CaZnAl (P-62m)

CaZnAl was built from CaCuAl (P-62m) by replacing Cu by Zn.

Method
We optimised the atoms and lattice with plane-wave r2SCAN, keeping the symmetry. For comparison we relaxed it with the hybrid HSE06 and PBEsol.

Computing times, on virtual CPUs of a shared AMD EPYC server
Method | k-points | One run
r2SCAN | 6×6×8 | 72 s on 1 CPU
PBEsol | 6×6×8 | 41 s on 1 CPU
r2SCAN+SOC | 6×6×8 | 2 min on 1 CPU
HISS | 6×6×8 | 53 s on 8 CPUs
HSE06 | 6×6×8 | 56 s on 8 CPUs
One run is the wall time to compute the 9-atom cell from scratch, at fixed geometry with those k-points, plus any analysis of its bands, orbitals and charges, which differs between methods.

The resistivity is only the part that phonons cause in a perfect, ordered crystal, by the Boltzmann equation with harmonic phonons and no thermal expansion. In tests, half of 74 compounds measured 1.1 to 2 times r2SCAN's value, or 1.2 to 2.1 times PBEsol's, in part from their defects. A quarter measured more, carbides often several times as much, and a few about a third less than was computed. The mean over directions is the inverse of the mean conductivity, and is near a polycrystal's value. HSE06 tends to make a metal's bands too wide and its moments too large, so a GGA is often nearer to measurement. The density of states is a broadened average over interpolated bands, and can be 20% or more from the value at the Fermi level itself.

Properties
Formation energy (eV/atom): r2SCAN gives −0.305, HSE06 gives −0.256, PBEsol gives −0.281
Volume per atom (Å³): r2SCAN gives 21.18, HSE06 gives 21.75, PBEsol gives 20.64
Resistivity from phonons at 300 K (mean over directions), in μΩ cm: r2SCAN gives 20.9, PBEsol gives 19.8
Bulk modulus (GPa): PBEsol gives 54
Density of states at E_F (states/eV per atom): r2SCAN gives 0.41, HSE06 gives 0.35, PBEsol gives 0.46
Shear modulus (GPa): PBEsol gives 38

It has no band gap in r2SCAN. It has none in HISS or HSE06 either.

Stability
At 0 K, r2SCAN finds no imaginary vibration in a supercell of 108 atoms.

Structure
The crystal is hexagonal, P-62m (No. 189), with a = 7.272 Å, c = 4.162 Å. Its sites are Al 3g (0, 0.7688, 1/2); Ca 3f (0, 0.4153, 0); Zn 1a (0, 0, 0), 2d (1/3, 2/3, 1/2).